Relaxed structures from a DFT study of interstitial Si in Te (P3121)

They can include metastable forms and reference structures, such as a clean host or a free molecule. Learned potentials proposed many of the starting structures, and made any amorphous part.

A periodic cell (SiTe117, charge +1, atomic moments summing to 0.6 μB), relaxed in r2SCAN+rVV10:
118
Lattice="11.1806 11.6192 5.9455 -11.1806 11.6192 -5.9455 -6.7084 11.6192 11.8911" pbc="T T T"
Te -10.027 11.609 -3.915
Te -9.508 16.528 -1.96
Te -5.067 8.784 -1.936
Te -7.298 12.68 -1.86
Te -5.006 16.526 -1.934
Te -5.067 6.716 0.034
Te -0.597 6.734 0.009
Te -7.339 10.57 0.049
Te -2.828 10.598 0.007
Te -9.565 14.45 0.019
Te -11.746 18.313 -0.007
Te -7.303 18.318 0.02
Te -2.819 18.355 0.002
Te -0.588 22.188 0.015
Te -5.044 14.451 0.058
Te -0.533 14.493 0.051
Te -0.998 11.616 1.946
Te -1.081 3.879 1.979
Te 1.251 7.714 1.964
Te -3.286 7.775 2.012
Te -5.565 11.605 2.025
Te 3.45 11.614 1.984
Te -12.225 15.502 1.998
Te -7.782 15.491 1.995
Te -3.259 15.53 2
Te -9.959 19.325 1.99
Te 3.458 19.336 2.007
Te -14.461 19.367 1.993
Te -5.503 19.397 1.986
Te -1.015 19.388 1.972
Te -3.304 23.33 1.954
Te 3.587 3.961 2.102
Te 1.232 15.509 2.056
Te 3.921 8.738 3.949
Te -0.532 8.753 3.93
Te -2.783 12.607 3.926
Te -5.111 16.602 3.905
Te -2.81 20.519 3.86
Te -5.086 24.332 3.938
Te -2.835 4.948 3.971
Te -5.099 8.78 3.983
Te -7.371 12.617 3.986
Te 1.664 12.651 3.96
Te 6.093 12.695 3.95
Te -9.558 16.528 3.989
Te -0.613 16.566 3.986
Te 3.882 16.552 3.99
Te -11.735 20.402 3.95
Te -7.296 20.407 3.976
Te 1.65 20.395 3.952
Te -0.634 24.281 3.981
Te -2.725 10.484 5.811
Te 1.743 10.521 5.934
Te 6.109 10.627 5.93
Te -0.597 14.469 5.915
Te 8.343 14.469 5.935
Te -5.082 14.592 5.89
Te -7.354 18.335 5.945
Te 1.609 18.316 5.92
Te -2.931 18.434 5.867
Te -5.07 22.233 5.931
Te -0.637 22.196 5.938
Te -9.574 14.436 5.958
Te 3.872 14.475 5.96
Te -11.774 18.356 5.954
Te -9.53 22.208 5.983
Te -7.291 26.111 5.996
Te -2.841 26.115 5.952
Te -13.926 22.459 6.167
Te -0.709 11.401 7.641
Te -3.344 15.95 7.729
Te -5.79 11.409 7.799
Te -7.787 15.507 7.908
Te 1.15 15.474 7.921
Te 5.634 15.525 7.948
Te -1.079 19.341 7.89
Te 3.368 19.337 7.923
Te -5.585 19.453 7.941
Te 1.139 23.228 7.929
Te -7.726 23.258 7.941
Te -3.283 23.253 7.916
Te 3.492 11.625 7.968
Te -10.005 19.392 7.956
Te -5.448 27.122 7.955
Te -9.771 27.197 8.141
Te -12.095 23.333 8.157
Te -3.036 12.726 8.728
Te -5.074 16.844 9.703
Te -7.313 12.588 9.877
Te 1.654 12.619 9.914
Te -9.541 16.545 9.901
Te -0.654 16.482 9.879
Te 3.851 16.537 9.939
Te 1.498 20.272 9.863
Te -2.82 20.426 9.892
Te -9.47 24.345 9.946
Te -5.048 24.284 9.919
Te -0.634 24.28 9.908
Te -2.822 28.166 9.933
Te -5.08 31.993 9.91
Te -7.368 20.466 9.962
Te -7.19 28.196 9.975
Si -2.747 13.154 11.13
Te -4.829 14.569 11.834
Te 3.599 22.055 11.784
Te -0.623 14.421 11.9
Te 1.591 18.232 11.915
Te 6.132 18.313 11.899
Te -2.792 18.364 11.867
Te -5.042 22.203 11.889
Te -0.65 22.205 11.881
Te -2.83 26.096 11.923
Te -5.029 29.94 11.895
Te 3.398 19.342 13.85
Te -0.993 19.355 13.852
Te 1.137 23.232 13.862
Te -1.036 27.124 13.898
Te 1.648 20.404 15.846

A periodic cell (SiTe117, charge +2), relaxed in r2SCAN+rVV10:
118
Lattice="11.1806 11.6192 5.9455 -11.1806 11.6192 -5.9455 -6.7084 11.6192 11.8911" pbc="T T T"
Te -10.025 11.625 -3.948
Te -5.087 8.802 -1.976
Te -7.335 12.655 -1.966
Te -9.527 16.506 -1.978
Te -5.067 16.477 -1.984
Te -5.053 6.737 0.019
Te -0.611 6.732 0.028
Te -7.353 10.55 -0.005
Te -2.835 10.569 -0.001
Te -9.546 14.436 0.018
Te -5.08 14.403 0.019
Te -0.598 14.453 -0.005
Te -7.252 18.246 0.002
Te -11.734 18.278 -0.003
Te -2.83 18.325 -0.004
Te -0.64 22.24 0
Te 1.233 15.513 1.94
Te -9.815 19.111 1.914
Te -1.048 19.437 1.946
Te 3.485 19.362 1.95
Te -1.089 3.888 2.011
Te 3.469 3.871 2.01
Te -3.225 7.743 1.976
Te 1.213 7.739 2.005
Te -5.566 11.589 1.972
Te -1.059 11.613 1.967
Te 3.396 11.653 1.99
Te -12.196 15.468 2.012
Te -7.768 15.455 2.009
Te -3.29 15.472 1.984
Te -5.469 19.316 1.989
Te -14.476 19.397 2
Te -3.244 23.265 1.991
Te -2.924 12.615 3.879
Te 6.075 12.716 3.949
Te 1.631 12.862 3.873
Te -0.557 16.688 3.855
Te -11.526 20.371 3.855
Te -2.838 20.429 3.935
Te 1.646 20.426 3.92
Te -9.449 24.111 3.933
Te -2.855 4.938 4
Te 3.905 8.714 3.964
Te -5.053 8.795 3.96
Te -0.56 8.761 3.986
Te -7.352 12.648 3.961
Te -9.59 16.492 4.003
Te -5.09 16.516 3.957
Te 3.891 16.569 3.955
Te -7.259 20.325 3.966
Te -5.066 24.261 3.971
Te -0.636 24.281 3.974
Te -3.107 10.442 5.744
Te -0.611 14.647 5.83
Te -2.852 18.334 5.915
Te 1.624 18.343 5.894
Te -0.619 22.182 5.948
Te 6.111 10.615 5.96
Te 1.749 10.75 6.039
Te -9.566 14.395 5.97
Te -5.117 14.455 5.95
Te 3.905 14.509 5.953
Te 8.324 14.484 5.96
Te -11.834 18.231 5.986
Te -7.315 18.273 5.96
Te -5.074 22.156 5.966
Te -14.052 22.253 5.997
Te -7.262 26.144 5.962
Te -2.825 26.101 5.981
Te -9.51 22.046 6.058
Te -1.703 12.183 7.72
Te -5.65 11.614 7.937
Te 3.794 11.619 7.922
Te -7.784 15.488 7.932
Te 1.153 15.524 7.883
Te 5.687 15.523 7.936
Te -3.381 15.57 7.933
Te -10.028 19.338 7.919
Te -5.529 19.345 7.939
Te -1.072 19.358 7.904
Te 3.362 19.355 7.922
Te -3.288 23.22 7.927
Te 1.162 23.216 7.926
Te -9.972 27.088 7.909
Te -12.237 23.247 7.953
Te -7.755 23.219 7.964
Te -5.49 27.136 7.969
Si 0.361 10.853 8.307
Te -7.395 12.706 9.913
Te -0.621 16.544 9.889
Te -9.565 16.558 9.905
Te -5.139 16.608 9.903
Te 3.879 16.566 9.906
Te -7.316 20.415 9.918
Te -2.849 20.4 9.897
Te 1.582 20.406 9.902
Te -9.551 24.281 9.917
Te -5.069 24.275 9.912
Te -0.623 24.257 9.915
Te -2.817 28.141 9.933
Te -7.313 28.16 9.92
Te -5.102 32.049 9.897
Te -3.192 12.853 10.204
Te -0.599 14.476 11.888
Te -2.842 18.322 11.884
Te 1.601 18.317 11.892
Te 6.118 18.32 11.941
Te -5.082 22.2 11.905
Te -0.63 22.178 11.911
Te 3.786 22.184 11.898
Te -2.833 26.024 11.913
Te -5.041 29.968 11.879
Te -5.118 14.507 11.951
Te -1.033 19.318 13.859
Te 3.395 19.343 13.867
Te 1.145 23.202 13.89
Te -1.036 27.049 13.897
Te 1.616 20.382 15.848

A periodic cell (SiTe54, charge +2), relaxed in r2SCAN+rVV10:
55
Lattice="-13.4167 0 0 -6.7084 -11.6192 0 -6.7084 3.8731 11.8911" pbc="T T T"
Te -14.045 -8.813 0.042
Te -11.85 -4.998 0.009
Te -7.401 -4.912 0.026
Te -9.569 -1.119 0.029
Te -16.265 -4.983 0.054
Te -11.946 -0.17 1.784
Te -7.707 -7.31 1.851
Te -3.587 -0.239 1.948
Te -16.707 -7.746 2.033
Te -12.267 -7.749 2.013
Te -14.507 -3.878 2.031
Te -10.024 -3.852 1.99
Te -5.556 -3.876 2.023
Te -7.761 -0.024 2.035
Te -21.021 -10.447 2.837
Te -9.49 -6.428 3.793
Te -18.497 -6.727 3.947
Te -14.018 -6.707 3.956
Te -16.292 -2.887 3.993
Te -11.769 -2.8 3.953
Te -7.317 -2.815 3.97
Te -5.11 0.937 3.993
Te -9.527 0.993 3.97
Si -13.928 1.55 5.23
Te -11.781 -4.928 5.938
Te -18.429 -8.857 6.029
Te -14.042 -8.839 5.98
Te -22.739 -8.726 5.967
Te -16.269 -5 6
Te -20.738 -4.925 5.974
Te -18.588 -1.178 5.997
Te -9.559 -1.096 6.012
Te -13.9 -0.81 6.106
Te -12.253 -7.797 7.917
Te -14.467 -3.892 7.922
Te -9.982 -3.86 7.941
Te -16.714 -0.086 7.945
Te -18.947 -3.867 7.968
Te -7.721 -0.014 7.968
Te -21.056 -7.617 8.061
Te -12.082 0.11 8.127
Te -16.576 -7.656 8.172
Te -14.105 1.091 9.84
Te -14.004 -6.741 9.895
Te -22.952 -6.629 9.88
Te -20.722 -2.813 9.905
Te -16.244 -2.82 9.856
Te -11.746 -2.84 9.908
Te -18.474 0.963 9.887
Te -18.458 -6.671 9.999
Te -9.48 1.032 9.954
Te -20.632 2.702 11.837
Te -12.059 2.65 11.83
Te -25.171 -4.954 11.867
Te -16.194 -4.853 11.882

A periodic cell (SiTe117, charge +2), relaxed in r2SCAN+rVV10:
118
Lattice="11.1806 11.6192 5.9455 -11.1806 11.6192 -5.9455 -6.7084 11.6192 11.8911" pbc="T T T"
Te -10.009 11.63 -3.907
Te -7.581 15.602 -3.814
Te -5.096 8.758 -1.941
Te -9.516 16.517 -1.947
Te -4.985 16.551 -1.859
Te -7.276 12.676 -1.834
Te -5.094 6.686 0.024
Te -0.602 6.711 0.02
Te -2.831 10.542 0.033
Te -9.57 14.445 0.032
Te -11.748 18.291 -0.011
Te -7.283 18.314 0.015
Te -2.796 18.385 0.015
Te -0.564 22.216 0.023
Te -7.328 10.57 0.064
Te -0.584 14.432 0.063
Te -5.043 14.453 0.089
Te -3.294 23.322 1.946
Te -1.103 3.87 1.991
Te 1.249 7.704 1.964
Te -3.314 7.753 2.013
Te -5.555 11.612 2.039
Te -0.992 11.597 1.969
Te 3.455 11.605 1.987
Te -12.257 15.498 2.012
Te -7.783 15.496 2.004
Te -3.257 15.539 2.021
Te 1.191 15.507 2.036
Te -9.964 19.314 1.981
Te 3.446 19.338 1.999
Te -14.462 19.362 1.99
Te -5.485 19.401 1.986
Te -0.991 19.41 1.989
Te -0.536 8.729 3.934
Te 3.931 8.735 3.947
Te -2.78 12.602 3.938
Te -5.102 16.616 3.911
Te -11.738 20.387 3.942
Te -2.802 20.532 3.866
Te -5.083 24.313 3.928
Te -2.86 4.935 3.983
Te -5.107 8.778 3.986
Te -7.354 12.646 3.995
Te 1.659 12.628 3.959
Te 6.091 12.695 3.952
Te -9.569 16.521 3.99
Te 3.855 16.525 3.98
Te -0.623 16.564 3.985
Te -7.296 20.398 3.967
Te 1.651 20.399 3.951
Te -0.627 24.263 3.992
Te -2.711 10.496 5.835
Te 1.742 10.503 5.925
Te 6.121 10.624 5.925
Te -0.606 14.473 5.917
Te 3.855 14.459 5.95
Te 8.33 14.471 5.936
Te -5.084 14.6 5.891
Te -7.368 18.33 5.938
Te 1.61 18.313 5.916
Te -11.786 18.359 5.946
Te -2.921 18.449 5.878
Te -5.068 22.229 5.926
Te -9.574 14.442 5.963
Te -9.525 22.189 5.978
Te -0.626 22.192 5.952
Te -7.304 26.084 5.951
Te -2.869 26.106 5.967
Te -13.88 22.5 6.188
Te -0.692 11.408 7.646
Te -3.357 15.969 7.723
Te -5.733 11.478 7.829
Te 3.502 11.605 7.948
Te -7.792 15.518 7.916
Te 1.149 15.47 7.916
Te 5.625 15.501 7.932
Te -1.072 19.33 7.916
Te 3.383 19.332 7.918
Te -10.019 19.38 7.948
Te -5.605 19.447 7.947
Te -7.716 23.219 7.943
Te -3.281 23.241 7.921
Te 1.148 23.231 7.943
Te -5.479 27.077 7.895
Te -12.056 23.325 8.199
Te -9.714 27.233 8.249
Te -2.949 12.806 8.8
Te -5.075 16.899 9.688
Te -7.283 12.629 9.905
Te 1.671 12.588 9.901
Te -9.564 16.541 9.902
Te -0.631 16.49 9.887
Te 3.849 16.523 9.918
Te 1.547 20.315 9.871
Te -2.813 20.424 9.911
Te -5.057 24.253 9.923
Te -0.631 24.274 9.923
Te -7.31 28.133 9.923
Te -2.858 28.151 9.936
Te -5.06 32.024 9.907
Te -7.382 20.439 9.982
Te -9.453 24.261 9.987
Si -2.684 13.211 11.208
Te 3.663 22.107 11.814
Te -0.504 14.45 11.929
Te -4.771 14.608 11.857
Te 1.63 18.299 11.904
Te 6.121 18.32 11.899
Te -2.768 18.378 11.882
Te -5.042 22.191 11.898
Te -0.625 22.206 11.897
Te -2.849 26.084 11.913
Te -5.046 29.983 11.877
Te -0.969 19.36 13.865
Te 3.421 19.378 13.86
Te 1.154 23.248 13.876
Te -1.06 27.115 13.886
Te 1.659 20.428 15.856

A periodic cell (SiTe54, charge +2), relaxed in r2SCAN+rVV10:
55
Lattice="-13.4167 0 0 -6.7084 -11.6192 0 -6.7084 3.8731 11.8911" pbc="T T T"
Te -9.536 -8.876 0.037
Te -18.478 -8.814 0
Te -13.98 -8.788 0.041
Te -2.887 -4.972 0.014
Te -14.02 -1.127 0.028
Te -11.828 -5.123 0.073
Te -7.358 -5.147 0.125
Te -5.034 -1.044 0.069
Te -10.045 -3.839 1.944
Te -16.685 -7.735 2.003
Te -12.181 -7.745 2.04
Te -7.715 -7.738 1.995
Te -14.495 -3.928 1.994
Te -5.525 -3.913 1.989
Te -12.265 -0.012 2.011
Te -3.256 -0.022 2.028
Te -7.63 0.083 2.059
Te -9.497 -6.614 3.917
Te -16.257 -2.892 3.933
Te -11.819 -2.852 3.908
Te -7.339 -2.828 3.893
Te -9.495 1.101 3.925
Te -18.457 -6.711 3.956
Te -13.985 -6.734 3.977
Te -13.994 1.018 3.963
Te -5.061 1.016 3.954
Te -5.304 -1.227 5.81
Te -9.5 -8.653 5.894
Te -11.803 -4.958 5.913
Te -7.324 -4.905 5.948
Te -14.094 -1.126 5.939
Te -9.662 -1.037 5.899
Te -14.012 -8.853 5.988
Te -18.482 -8.806 5.975
Te -16.271 -4.996 5.966
Te -12.197 -0.116 7.807
Te -21.116 -7.569 7.931
Te -18.943 -3.857 7.935
Te -14.46 -3.924 7.932
Te -10.016 -3.822 7.891
Te -16.926 -0.245 7.86
Te -7.868 -0.043 7.915
Te -12.229 -7.78 7.973
Te -16.69 -7.742 7.961
Si -16.058 2.018 9.334
Te -22.894 -6.325 9.844
Te -13.983 -6.757 9.916
Te -18.444 -6.686 9.913
Te -16.224 -2.93 9.912
Te -20.695 -2.826 9.907
Te -11.784 -2.846 9.879
Te -18.678 0.78 9.893
Te -9.554 1.025 9.894
Te -13.737 0.877 10.007
Te -16.212 3.093 11.834

A periodic cell (SiTe54, charge +4), relaxed in r2SCAN+rVV10:
55
Lattice="-13.4167 0 0 -6.7084 -11.6192 0 -6.7084 3.8731 11.8911" pbc="T T T"
Te -7.404 -4.855 0.047
Te -5.106 -1.021 0.018
Te -18.539 -8.826 0.106
Te -13.987 -8.848 0.072
Te -9.605 -8.84 0.064
Te -9.515 -1.005 0.053
Te -14.152 -3.869 1.11
Te -12.081 -7.757 1.903
Te -16.765 -7.685 2.01
Te -7.778 -7.729 2.025
Te -9.797 -3.907 1.976
Te -5.606 -3.85 1.996
Te -3.292 0.002 2.013
Te -12.191 0.126 2.04
Te -7.695 0.061 2.015
Si -13.788 -4.338 3.519
Te -7.394 -2.833 3.927
Te -5.018 1.07 3.943
Te -13.948 -6.863 3.958
Te -18.507 -6.676 4.012
Te -9.542 -6.729 3.976
Te -14.011 1.141 3.959
Te -9.471 1.129 3.973
Te -15.917 -3.113 4.121
Te -11.656 -2.979 4.085
Te -18.454 -1.064 5.914
Te -22.984 -8.827 5.983
Te -18.579 -8.83 5.971
Te -7.411 -4.98 5.99
Te -14.016 -0.979 5.992
Te -9.498 -0.93 5.969
Te -16.28 -5.145 6.161
Te -11.725 -5.04 6.243
Te -13.969 -8.989 6.266
Te -18.961 -3.883 7.903
Te -16.643 -0.023 7.885
Te -7.61 0.072 7.939
Te -16.773 -7.762 8.006
Te -21.169 -7.723 7.956
Te -14.49 -3.824 7.97
Te -9.85 -3.815 8.012
Te -12.264 0.11 7.977
Te -12.129 -7.716 8.055
Te -18.39 1.135 9.832
Te -22.911 -6.668 9.947
Te -18.53 -6.652 9.929
Te -13.981 -6.533 9.906
Te -20.693 -2.89 9.883
Te -16.303 -2.822 9.945
Te -11.802 -2.782 9.935
Te -9.541 1.025 9.853
Te -14.07 1.167 9.885
Te -9.79 -1.313 11.554
Te -18.412 -1.058 11.809
Te -7.211 3.031 11.852

A periodic cell (SiTe54), relaxed in r2SCAN+rVV10:
55
Lattice="-13.4167 0 0 -6.7084 -11.6192 0 -6.7084 3.8731 11.8911" pbc="T T T"
Te -16.276 -4.959 0.043
Te -7.455 -4.939 0.024
Te -14.057 -8.839 0.05
Te -9.563 -1.145 0.06
Te -11.835 -0.137 1.841
Te -7.741 -7.344 1.86
Te -3.607 -0.217 1.89
Te -16.703 -7.721 2.031
Te -12.262 -7.73 2.03
Te -5.58 -3.863 2.024
Te -14.526 -3.848 2.022
Te -10.019 -3.825 1.974
Te -7.693 0 2.063
Te -21.02 -10.535 2.776
Te -9.5 -6.473 3.796
Te -11.764 -2.757 3.932
Te -5.143 0.963 3.942
Te -18.495 -6.747 3.957
Te -13.998 -6.695 3.999
Te -16.316 -2.927 3.994
Te -7.325 -2.835 3.977
Te -9.506 1.069 3.973
Si -13.992 1.503 5.175
Te -22.828 -8.754 5.891
Te -11.774 -4.899 5.948
Te -18.597 -8.886 6.012
Te -14.053 -8.787 6.006
Te -20.742 -4.948 5.994
Te -5.174 -1.141 5.991
Te -9.574 -1.045 6
Te -16.266 -5.077 6.06
Te -13.998 -0.859 6.087
Te -14.411 -3.913 7.941
Te -16.712 -0.046 7.934
Te -12.066 -7.766 7.972
Te -18.931 -3.856 7.971
Te -9.97 -3.826 7.963
Te -7.733 0.039 7.968
Te -21.014 -7.636 8.104
Te -16.519 -7.633 8.148
Te -12.159 0.11 8.106
Te -14.175 1.064 9.844
Te -18.485 -6.733 9.918
Te -13.749 -6.713 9.917
Te -22.873 -6.642 9.941
Te -16.233 -2.868 9.852
Te -11.733 -2.855 9.939
Te -20.703 -2.823 9.922
Te -18.486 0.98 9.89
Te -9.497 1.107 9.925
Te -12.109 2.619 11.845
Te -20.585 2.762 11.82
Te -25.186 -5.011 11.89
Te -16.249 -4.886 11.851
Te -18.578 -1.125 11.884

A periodic cell (SiTe54), relaxed in r2SCAN+rVV10:
55
Lattice="-13.4167 0 0 -6.7084 -11.6192 0 -6.7084 3.8731 11.8911" pbc="T T T"
Te -9.596 -8.835 0.013
Te -7.336 -4.989 0.04
Te -14.098 -9.017 0.136
Te -18.565 -8.916 0.05
Te -16.316 -5.076 0.07
Te -11.86 -4.998 0.08
Te -9.51 -1.226 0.111
Te -14.429 -3.806 1.907
Te -16.702 -7.802 2.017
Te -12.312 -7.694 1.953
Te -7.766 -7.709 1.992
Te -10.052 -3.94 2.041
Te -5.55 -3.863 1.999
Te -12.183 -0.001 2.013
Te -3.216 0.025 1.964
Te -7.734 -0.002 2.14
Te -18.499 -6.71 3.942
Te -14.164 -6.571 3.854
Te -11.947 -2.915 3.869
Te -16.297 -2.833 3.899
Te -7.354 -2.835 3.935
Te -13.947 1.057 3.93
Te -4.916 1.191 3.883
Te -9.531 -6.709 3.964
Te -9.567 0.874 4.027
Te -14.075 -8.674 5.79
Te -12.028 -5.069 5.899
Te -7.37 -4.991 5.928
Te -16.354 -4.934 5.937
Te -14.067 -1.075 5.933
Te -18.321 -0.937 5.906
Te -22.9 -8.81 6
Te -18.527 -8.806 5.964
Te -9.815 -1.446 6.068
Te -6.68 0.507 7.57
Te -12.248 -7.596 7.896
Te -14.54 -3.858 7.92
Te -19.04 -3.836 7.872
Te -12.198 -0.073 7.912
Te -21.134 -7.687 7.98
Te -16.761 -7.711 7.955
Te -10.175 -4.132 7.953
Si -8.523 -1 8.214
Te -16.297 0.123 8.157
Te -20.928 -2.899 9.784
Te -9.515 0.761 9.798
Te -22.936 -6.74 9.939
Te -18.505 -6.679 9.93
Te -14.022 -6.687 9.88
Te -11.837 -2.962 9.921
Te -16.268 -2.842 9.907
Te -13.865 1.085 9.943
Te -18.026 1.179 10.09
Te -7.349 2.802 11.846
Te -11.809 2.787 11.88

A periodic cell (SiTe54), relaxed in r2SCAN+rVV10:
55
Lattice="-13.4167 0 0 -6.7084 -11.6192 0 -6.7084 3.8731 11.8911" pbc="T T T"
Te -13.998 -1.067 0.011
Te -9.587 -8.854 0.07
Te -7.316 -4.936 0.085
Te -9.648 -1.359 0.084
Te -11.709 -5.09 0.185
Te -14.078 -9.095 0.259
Te -7.736 -0.074 1.927
Te -12.209 -7.782 1.996
Te -7.767 -7.789 2.043
Te -16.774 -7.638 1.957
Te -14.452 -3.83 1.961
Te -5.442 -3.775 1.958
Te -12.196 -0.034 1.97
Te -3.269 0.04 1.973
Te -9.921 -4.02 2.122
Te -7.272 -2.645 3.785
Te -18.52 -6.624 3.915
Te -16.238 -2.741 3.888
Te -13.98 1.058 3.904
Te -9.476 1.114 3.877
Te -5.019 1.102 3.923
Te -13.982 -6.724 3.958
Te -9.504 -6.744 3.994
Te -11.778 -2.964 3.965
Te -12.09 -5.242 5.796
Te -18.509 -8.827 5.905
Te -16.304 -4.919 5.937
Te -14.031 -1.086 5.941
Te -18.448 -1.048 5.925
Te -9.549 -0.961 5.862
Te -14.071 -8.953 6.025
Te -23.001 -8.949 5.979
Te -20.677 -4.744 6.217
Te -10.523 -3.433 7.772
Te -21.128 -8.02 7.937
Te -16.756 -7.687 7.9
Te -12.274 -7.741 7.935
Te -14.538 -3.828 7.935
Te -18.575 -3.642 7.907
Te -16.675 0.054 7.949
Te -12.307 0.051 7.949
Te -7.746 0.113 7.889
Si -21.866 -4.659 8.505
Te -20.562 -2.836 9.817
Te -9.513 1.138 9.832
Te -22.72 -6.694 9.888
Te -14.005 -6.668 9.884
Te -18.462 -6.639 9.873
Te -16.268 -2.773 9.932
Te -14.116 1.117 9.911
Te -18.377 1.052 9.961
Te -12.062 -2.614 10.103
Te -11.842 -4.881 11.878
Te -9.534 -0.979 11.877
Te -11.788 2.817 11.855

A periodic cell (SiTe54, charge -2), relaxed in r2SCAN+rVV10:
55
Lattice="-13.4167 0 0 -6.7084 -11.6192 0 -6.7084 3.8731 11.8911" pbc="T T T"
Te -9.727 -9.043 0
Te -13.998 -8.792 0.039
Te -7.341 -5.295 0.071
Te -11.688 -4.943 0.107
Te -5.169 -1.333 0.087
Te -9.414 -0.985 0.054
Te -9.537 -4.019 1.791
Te -12.344 0.43 1.812
Te -16.761 -7.62 1.916
Te -12.199 -7.728 2.046
Te -7.672 -7.646 1.983
Te -5.289 -3.881 2.046
Te -3.259 0.028 2.027
Te -7.627 0.105 2.049
Te -14.393 -3.81 2.28
Te -10.904 -2.144 3.575
Te -20.771 -10.315 3.803
Te -18.49 -6.654 3.926
Te -9.484 -6.618 3.932
Te -7.125 -2.828 3.949
Te -14.076 -6.836 3.999
Te -16.459 -2.87 4.013
Te -4.967 1.034 4.002
Te -9.324 1.221 4.012
Si -12.969 -3.205 4.436
Te -14.251 -1.466 5.781
Te -18.778 -9.116 5.926
Te -12.193 -5.157 5.904
Te -9.55 -8.723 5.986
Te -16.544 -5.34 6.016
Te -20.718 -4.94 5.995
Te -18.444 -1.099 6.044
Te -9.395 -1.015 6.049
Te -13.989 -8.986 6.092
Te -10.212 -3.8 7.79
Te -16.874 -7.843 7.923
Te -12.271 0.049 7.919
Te -21.108 -7.625 7.975
Te -14.602 -4.111 8.003
Te -18.913 -3.825 8.018
Te -12.187 -7.831 8.051
Te -16.578 0.022 8.069
Te -7.653 0.052 8.101
Te -11.928 -2.724 9.736
Te -18.523 -6.805 9.914
Te -14.099 -6.745 9.855
Te -22.867 -6.559 9.908
Te -16.336 -3.011 9.94
Te -20.727 -2.733 9.923
Te -13.937 1.011 9.918
Te -18.303 1.076 9.995
Te -9.501 1.082 9.999
Te -12.031 -4.949 11.801
Te -9.661 -1.192 11.885
Te -7.431 2.704 11.859

A periodic cell (SiTe117, charge -2), relaxed in r2SCAN+rVV10:
118
Lattice="11.1806 11.6192 5.9455 -11.1806 11.6192 -5.9455 -6.7084 11.6192 11.8911" pbc="T T T"
Te -10.05 11.583 -4.026
Te -7.237 12.526 -2.101
Te -5.063 16.462 -2.073
Te -5.119 8.749 -2.014
Te -9.547 16.503 -2.001
Te -7.104 18.163 -0.064
Te -2.778 18.32 -0.073
Te -5.117 6.679 -0.009
Te -0.643 6.764 -0.025
Te -7.336 10.535 -0.034
Te -2.884 10.56 -0.02
Te -9.54 14.408 -0.02
Te -5.096 14.407 -0.042
Te -0.659 14.388 -0.045
Te -11.738 18.289 0.02
Te -0.701 22.193 -0.028
Te -9.641 19.049 1.763
Te 3.377 3.869 1.92
Te -3.295 15.463 1.93
Te -5.341 19.275 1.926
Te -1.059 19.408 1.935
Te -1.131 3.947 2.006
Te -3.352 7.74 1.977
Te 1.151 7.737 1.972
Te 3.393 11.512 2.027
Te -5.572 11.586 1.961
Te -1.114 11.582 1.975
Te -7.747 15.407 1.968
Te 1.156 15.372 1.956
Te -12.243 15.45 2.011
Te 3.285 19.144 2.049
Te -3.297 23.307 1.964
Te -14.272 19.454 2.513
Te -10.885 21.039 3.335
Te 3.932 8.712 3.947
Te -2.92 12.665 3.928
Te -5.064 16.546 3.905
Te -0.58 16.516 3.884
Te -7.155 20.346 3.878
Te -2.834 20.47 3.889
Te -5.059 24.339 3.941
Te -0.586 24.301 3.917
Te -2.957 5.024 4.02
Te -0.602 8.748 3.995
Te -5.109 8.775 4.005
Te -7.324 12.62 3.981
Te 1.591 12.608 3.984
Te 6.083 12.606 3.973
Te 3.827 16.416 3.968
Te -9.522 16.459 3.967
Te 1.56 20.345 3.961
Si -12.786 20.03 4.605
Te -13.816 22.037 5.791
Te -5.11 14.517 5.926
Te -0.732 14.462 5.931
Te -7.289 18.343 5.913
Te -2.887 18.307 5.944
Te 1.577 18.262 5.937
Te -9.397 22.214 5.904
Te -5.056 22.217 5.941
Te -0.631 22.205 5.911
Te -7.301 26.044 5.922
Te -2.85 26.099 5.941
Te 6.149 10.531 5.952
Te 1.682 10.559 5.972
Te -2.908 10.678 6.003
Te -9.533 14.4 5.971
Te 3.862 14.364 5.971
Te 8.324 14.498 5.966
Te -11.979 18.072 6.03
Te -10.032 27 7.808
Te 3.48 11.607 7.926
Te -1.421 12.093 7.934
Te -7.771 15.523 7.929
Te 1.135 15.461 7.904
Te 5.602 15.509 7.934
Te -3.379 15.784 7.86
Te -10.12 19.341 7.852
Te 3.378 19.325 7.912
Te -1.083 19.376 7.895
Te -5.542 19.49 7.884
Te -12.096 23.12 7.857
Te 1.173 23.206 7.907
Te -3.268 23.26 7.926
Te -5.491 27.098 7.906
Te -5.538 11.668 7.978
Te -7.722 23.298 7.966
Te -3.275 13.137 9.839
Te -5.185 16.808 9.832
Te -7.383 12.691 9.903
Te 1.735 12.75 9.889
Te -0.663 16.532 9.862
Te 3.78 16.5 9.875
Te -9.573 16.564 9.897
Te -2.843 20.436 9.88
Te 1.603 20.37 9.884
Te -7.372 20.502 9.855
Te -0.589 24.241 9.906
Te -9.586 24.295 9.881
Te -5.026 24.3 9.915
Te -7.316 28.1 9.856
Te -2.845 28.012 9.989
Te -5.247 31.986 10.039
Te -0.734 14.39 11.782
Te -5.176 14.594 11.835
Te -2.869 18.326 11.863
Te 1.647 18.279 11.862
Te 6.191 18.393 11.939
Te -5.103 22.18 11.898
Te -0.596 22.151 11.899
Te 3.877 22.151 11.933
Te -2.841 25.859 11.953
Te -5.189 29.79 11.969
Te -1.011 19.298 13.828
Te 3.574 19.267 13.767
Te 1.192 23.183 13.863
Te -1.079 26.873 13.952
Te 1.694 20.349 15.75
